Trigonal HfZr2V2N5 from first principles

The starting structure is that of ZrN (Fm-3m), with 1/5 of the Zr replaced by Hf and 2/5 of the Zr replaced by V in one ordered arrangement.

Method
We optimised the atoms and lattice with plane-wave PBEsol in VASP, keeping the symmetry. For comparison we relaxed it with the machine-learned potential PET-MAD-S 1.6.

Computing times, on virtual CPUs of a shared server
Method | k-points | One run
PBEsol (VASP) | 12×12×12 | 3.6 min on 6 CPUs
PET-MAD-S 1.6 | n/a | under 1 s on 1 CPU
One run is the wall time to compute the 10-atom cell from scratch, at fixed geometry with those k-points, plus any analysis of its bands, orbitals and charges, which differs between methods.

The density of states is a broadened average over interpolated bands, and can be 20% or more from the value at the Fermi level itself.

Properties
Property | Method and value
Formation energy (eV/atom) | PBEsol gives −1.608, PET-MAD-S 1.6 gives −1.624
Volume per atom (Å³) | PBEsol gives 10.39, PET-MAD-S 1.6 gives 10.65
Bulk modulus (GPa) | PET-MAD-S 1.6 gives 247
Density of states at E_F (states/eV per atom) | PBEsol gives 0.50

It has no band gap in PBEsol, and the states at the Fermi level are mainly V d.

Stability
At 0 K, PET-MAD-S 1.6 finds it unstable, with imaginary vibration in a supercell of 40 atoms (down to 193i cm⁻¹).

Structure
The crystal is trigonal (R-3m). Its primitive cell in extended XYZ format, in Å:
10
Lattice="0.3872 -2.6694 -1.5573 -0.3872 2.6694 -1.5573 12.1145 2.6656 1.5573" pbc="T T T"
N 0 0 0
N 9.335 3.171 0
N 7.359 1.067 0
N 4.755 1.598 -1.557
N 2.78 -0.505 -1.557
V 8.41 2.128 -1.557
V 3.704 0.537 0
Zr 10.887 1.579 0
Zr 1.227 1.087 -1.557
Hf 5.864 2.668 0